Relaxed structures: HfTi3C2N2

In HfTi3C2N2, one Ti atom in 12 (site 1 of 3) was replaced by V, Mn or Mo. All runs used one cell of 32 atoms, in which the atoms and the lattice relaxed.

HfTi3C2N2 (P4mm), relaxed in r2SCAN+rVV10:
{"group": "P4mm", "cell": {"a": 3.096, "c": 8.68}, "sites": [["C", "1a", 0, 0, 0.4893], ["C", "1b", 0.5, 0.5, 0.7571], ["Hf", "1a", 0, 0, 0.7494], ["N", "1a", 0, 0, 0.0089], ["N", "1b", 0.5, 0.5, 0.247], ["Ti", "1a", 0, 0, 0.2529], ["Ti", "1b", 0.5, 0.5, 0.0032], ["Ti", "1b", 0.5, 0.5, 0.4923]]}

V substituting for Ti (site 1 of 3) in HfTi3C2N2 (P4mm), 1 in 12, spin-polarized, relaxed in r2SCAN:
{"group": "I4mm", "cell": {"a": 6.203, "c": 17.37}, "sites": [["C", "2a", 0, 0, 0.1244], ["C", "2a", 0, 0, 0.6226], ["C", "4b", 0, 0.5, 0.121], ["C", "8c", 0.2498, 0.2498, 0.7554], ["Hf", "8c", 0.2493, 0.2493, 0.1245], ["N", "2a", 0, 0, 0.3763], ["N", "2a", 0, 0, 0.8761], ["N", "4b", 0, 0.5, 0.3765], ["N", "8c", 0.2471, 0.2471, 0.4954], ["Ti", "2a", 0, 0, 0.2533], ["Ti", "2a", 0, 0, 0.498], ["Ti", "2a", 0, 0, 0.7533], ["Ti", "4b", 0, 0.5, 0.2542], ["Ti", "4b", 0, 0.5, 0.4981], ["Ti", "8c", 0.2478, 0.2478, 0.8741], ["V", "2a", 0, 0, 0.9984]]}

V substituting for Ti (site 1 of 3) in HfTi3C2N2 (P4mm), 1 in 12, spin-polarized, relaxed in PBEsol:
{"group": "I4mm", "cell": {"a": 6.152, "c": 17.232}, "sites": [["C", "2a", 0, 0, 0.1217], ["C", "2a", 0, 0, 0.6227], ["C", "4b", 0, 0.5, 0.1217], ["C", "8c", 0.2499, 0.2499, 0.7553], ["Hf", "8c", 0.2496, 0.2496, 0.1243], ["N", "2a", 0, 0, 0.3763], ["N", "2a", 0, 0, 0.8773], ["N", "4b", 0, 0.5, 0.3763], ["N", "8c", 0.2491, 0.2491, 0.4956], ["Ti", "2a", 0, 0, 0.2531], ["Ti", "2a", 0, 0, 0.498], ["Ti", "2a", 0, 0, 0.7534], ["Ti", "4b", 0, 0.5, 0.2538], ["Ti", "4b", 0, 0.5, 0.498], ["Ti", "8c", 0.2477, 0.2477, 0.8743], ["V", "2a", 0, 0, 0.9997]]}

V substituting for Ti (site 1 of 3) in HfTi3C2N2 (P4mm), 1 in 12, spin-polarized, relaxed in r2SCAN+rVV10:
{"group": "I4mm", "cell": {"a": 6.19, "c": 17.337}, "sites": [["C", "2a", 0, 0, 0.1243], ["C", "2a", 0, 0, 0.6226], ["C", "4b", 0, 0.5, 0.1211], ["C", "8c", 0.2498, 0.2498, 0.7554], ["Hf", "8c", 0.2494, 0.2494, 0.1245], ["N", "2a", 0, 0, 0.3763], ["N", "2a", 0, 0, 0.8762], ["N", "4b", 0, 0.5, 0.3765], ["N", "8c", 0.2473, 0.2473, 0.4955], ["Ti", "2a", 0, 0, 0.2532], ["Ti", "2a", 0, 0, 0.4981], ["Ti", "2a", 0, 0, 0.7533], ["Ti", "4b", 0, 0.5, 0.254], ["Ti", "4b", 0, 0.5, 0.4981], ["Ti", "8c", 0.2479, 0.2479, 0.8742], ["V", "2a", 0, 0, 0.9985]]}

Mn substituting for Ti (site 1 of 3) in HfTi3C2N2 (P4mm), 1 in 12, spin-polarized, relaxed in r2SCAN:
{"group": "I4mm", "cell": {"a": 6.221, "c": 17.392}, "sites": [["C", "2a", 0, 0, 0.1264], ["C", "2a", 0, 0, 0.6225], ["C", "4b", 0, 0.5, 0.121], ["C", "8c", 0.2497, 0.2497, 0.7553], ["Hf", "8c", 0.2493, 0.2493, 0.1246], ["Mn", "2a", 0, 0, 0.0009], ["N", "2a", 0, 0, 0.3756], ["N", "2a", 0, 0, 0.8745], ["N", "4b", 0, 0.5, 0.3763], ["N", "8c", 0.2413, 0.2413, 0.4947], ["Ti", "2a", 0, 0, 0.2543], ["Ti", "2a", 0, 0, 0.4985], ["Ti", "2a", 0, 0, 0.7532], ["Ti", "4b", 0, 0.5, 0.2542], ["Ti", "4b", 0, 0.5, 0.4976], ["Ti", "8c", 0.2482, 0.2482, 0.8742]]}

Mn substituting for Ti (site 1 of 3) in HfTi3C2N2 (P4mm), 1 in 12, spin-polarized, relaxed in PBEsol:
{"group": "I4mm", "cell": {"a": 6.171, "c": 17.193}, "sites": [["C", "2a", 0, 0, 0.1204], ["C", "2a", 0, 0, 0.6229], ["C", "4b", 0, 0.5, 0.1216], ["C", "8c", 0.2498, 0.2498, 0.7552], ["Hf", "8c", 0.2498, 0.2498, 0.1241], ["Mn", "2a", 0, 0, 0.9999], ["N", "2a", 0, 0, 0.3756], ["N", "2a", 0, 0, 0.8789], ["N", "4b", 0, 0.5, 0.3764], ["N", "8c", 0.2447, 0.2447, 0.4952], ["Ti", "2a", 0, 0, 0.2544], ["Ti", "2a", 0, 0, 0.498], ["Ti", "2a", 0, 0, 0.7534], ["Ti", "4b", 0, 0.5, 0.2539], ["Ti", "4b", 0, 0.5, 0.4976], ["Ti", "8c", 0.249, 0.249, 0.8749]]}

Mn substituting for Ti (site 1 of 3) in HfTi3C2N2 (P4mm), 1 in 12, spin-polarized, relaxed in r2SCAN+rVV10:
{"group": "I4mm", "cell": {"a": 6.208, "c": 17.359}, "sites": [["C", "2a", 0, 0, 0.1263], ["C", "2a", 0, 0, 0.6225], ["C", "4b", 0, 0.5, 0.1211], ["C", "8c", 0.2497, 0.2497, 0.7553], ["Hf", "8c", 0.2493, 0.2493, 0.1246], ["Mn", "2a", 0, 0, 0.001], ["N", "2a", 0, 0, 0.3756], ["N", "2a", 0, 0, 0.8747], ["N", "4b", 0, 0.5, 0.3763], ["N", "8c", 0.2415, 0.2415, 0.4948], ["Ti", "2a", 0, 0, 0.2543], ["Ti", "2a", 0, 0, 0.4985], ["Ti", "2a", 0, 0, 0.7531], ["Ti", "4b", 0, 0.5, 0.2541], ["Ti", "4b", 0, 0.5, 0.4976], ["Ti", "8c", 0.2482, 0.2482, 0.8743]]}

Mo substituting for Ti (site 1 of 3) in HfTi3C2N2 (P4mm), 1 in 12, relaxed in r2SCAN:
{"group": "I4mm", "cell": {"a": 6.21, "c": 17.382}, "sites": [["C", "2a", 0, 0, 0.1263], ["C", "2a", 0, 0, 0.6238], ["C", "4b", 0, 0.5, 0.1212], ["C", "8c", 0.2498, 0.2498, 0.7554], ["Hf", "8c", 0.2495, 0.2495, 0.1246], ["Mo", "2a", 0, 0, 0.0003], ["N", "2a", 0, 0, 0.376], ["N", "2a", 0, 0, 0.8743], ["N", "4b", 0, 0.5, 0.3763], ["N", "8c", 0.243, 0.243, 0.4957], ["Ti", "2a", 0, 0, 0.2518], ["Ti", "2a", 0, 0, 0.4982], ["Ti", "2a", 0, 0, 0.7527], ["Ti", "4b", 0, 0.5, 0.2541], ["Ti", "4b", 0, 0.5, 0.4982], ["Ti", "8c", 0.2473, 0.2473, 0.8736]]}

Mo substituting for Ti (site 1 of 3) in HfTi3C2N2 (P4mm), 1 in 12, relaxed in PBEsol:
{"group": "I4mm", "cell": {"a": 6.164, "c": 17.275}, "sites": [["C", "2a", 0, 0, 0.1258], ["C", "2a", 0, 0, 0.6238], ["C", "4b", 0, 0.5, 0.1217], ["C", "8c", 0.2499, 0.2499, 0.7552], ["Hf", "8c", 0.2497, 0.2497, 0.1246], ["Mo", "2a", 0, 0, 0.9999], ["N", "2a", 0, 0, 0.3759], ["N", "2a", 0, 0, 0.8744], ["N", "4b", 0, 0.5, 0.3762], ["N", "8c", 0.2444, 0.2444, 0.4958], ["Ti", "2a", 0, 0, 0.2521], ["Ti", "2a", 0, 0, 0.4982], ["Ti", "2a", 0, 0, 0.7529], ["Ti", "4b", 0, 0.5, 0.254], ["Ti", "4b", 0, 0.5, 0.498], ["Ti", "8c", 0.2477, 0.2477, 0.8738]]}

Mo substituting for Ti (site 1 of 3) in HfTi3C2N2 (P4mm), 1 in 12, relaxed in r2SCAN+rVV10:
{"group": "I4mm", "cell": {"a": 6.197, "c": 17.353}, "sites": [["C", "2a", 0, 0, 0.1263], ["C", "2a", 0, 0, 0.6238], ["C", "4b", 0, 0.5, 0.1213], ["C", "8c", 0.2498, 0.2498, 0.7553], ["Hf", "8c", 0.2495, 0.2495, 0.1245], ["Mo", "2a", 0, 0, 0.0003], ["N", "2a", 0, 0, 0.376], ["N", "2a", 0, 0, 0.8743], ["N", "4b", 0, 0.5, 0.3764], ["N", "8c", 0.2431, 0.2431, 0.4957], ["Ti", "2a", 0, 0, 0.2518], ["Ti", "2a", 0, 0, 0.4982], ["Ti", "2a", 0, 0, 0.7526], ["Ti", "4b", 0, 0.5, 0.254], ["Ti", "4b", 0, 0.5, 0.4982], ["Ti", "8c", 0.2474, 0.2474, 0.8737]]}
